Relaxed structures: Hf4Al3

Biaxial strain was applied to Hf4Al3 in the (0001) plane. Positive strain is tensile. The atoms and the rest of the lattice relaxed, so that the only stress is the imposed one.

Hf4Al3 (P6/mmm), relaxed in r2SCAN (VASP):
{"group": "P6/mmm", "cell": {"a": 5.325, "c": 5.404}, "sites": [["Al", "3f", 0, 0.5, 0], ["Hf", "2d", "1/3", "2/3", 0.5], ["Hf", "2e", 0, 0, 0.2598]]}

Hf4Al3 (P6/mmm), relaxed in LAK (VASP):
{"group": "P6/mmm", "cell": {"a": 5.358, "c": 5.5}, "sites": [["Al", "3f", 0, 0.5, 0], ["Hf", "2d", "1/3", "2/3", 0.5], ["Hf", "2e", 0, 0, 0.2594]]}

Hf4Al3 (P6/mmm), +1.5% biaxial strain in the (0001) plane, relaxed in r2SCAN (VASP):
{"group": "P6/mmm", "cell": {"a": 5.405, "c": 5.361}, "sites": [["Al", "3f", 0, 0.5, 0], ["Hf", "2d", "1/3", "2/3", 0.5], ["Hf", "2e", 0, 0, 0.2593]]}

Hf4Al3 (P6/mmm), +1.5% biaxial strain in the (0001) plane, relaxed in PBEsol (VASP):
{"group": "P6/mmm", "cell": {"a": 5.386, "c": 5.313}, "sites": [["Al", "3f", 0, 0.5, 0], ["Hf", "2d", "1/3", "2/3", 0.5], ["Hf", "2e", 0, 0, 0.2586]]}

Hf4Al3 (P6/mmm), +3% biaxial strain in the (0001) plane, relaxed in r2SCAN (VASP):
{"group": "P6/mmm", "cell": {"a": 5.485, "c": 5.321}, "sites": [["Al", "3f", 0, 0.5, 0], ["Hf", "2d", "1/3", "2/3", 0.5], ["Hf", "2e", 0, 0, 0.2588]]}

Hf4Al3 (P6/mmm), +3% biaxial strain in the (0001) plane, relaxed in PBEsol (VASP):
{"group": "P6/mmm", "cell": {"a": 5.466, "c": 5.273}, "sites": [["Al", "3f", 0, 0.5, 0], ["Hf", "2d", "1/3", "2/3", 0.5], ["Hf", "2e", 0, 0, 0.258]]}

Hf4Al3 (P6/mmm), +4.5% biaxial strain in the (0001) plane, relaxed in r2SCAN (VASP):
{"group": "P6/mmm", "cell": {"a": 5.565, "c": 5.284}, "sites": [["Al", "3f", 0, 0.5, 0], ["Hf", "2d", "1/3", "2/3", 0.5], ["Hf", "2e", 0, 0, 0.2582]]}

Hf4Al3 (P6/mmm), +4.5% biaxial strain in the (0001) plane, relaxed in PBEsol (VASP):
{"group": "P6/mmm", "cell": {"a": 5.545, "c": 5.237}, "sites": [["Al", "3f", 0, 0.5, 0], ["Hf", "2d", "1/3", "2/3", 0.5], ["Hf", "2e", 0, 0, 0.2574]]}

Hf4Al3 (P6/mmm), +4.5% biaxial strain in the (0001) plane, relaxed in LAK (VASP):
{"group": "P6/mmm", "cell": {"a": 5.6, "c": 5.382}, "sites": [["Al", "3f", 0, 0.5, 0], ["Hf", "2d", "1/3", "2/3", 0.5], ["Hf", "2e", 0, 0, 0.2584]]}

Hf4Al3 (P6/mmm), +4.5% biaxial strain in the (0001) plane, other dimensions held, relaxed in r2SCAN (VASP):
{"group": "P6/mmm", "cell": {"a": 5.565, "c": 5.404}, "sites": [["Al", "3f", 0, 0.5, 0], ["Hf", "2d", "1/3", "2/3", 0.5], ["Hf", "2e", 0, 0, 0.2589]]}

Hf4Al3 (P6/mmm), +4.5% biaxial strain in the (0001) plane, other dimensions held, relaxed in PBEsol (VASP):
{"group": "P6/mmm", "cell": {"a": 5.545, "c": 5.356}, "sites": [["Al", "3f", 0, 0.5, 0], ["Hf", "2d", "1/3", "2/3", 0.5], ["Hf", "2e", 0, 0, 0.2582]]}
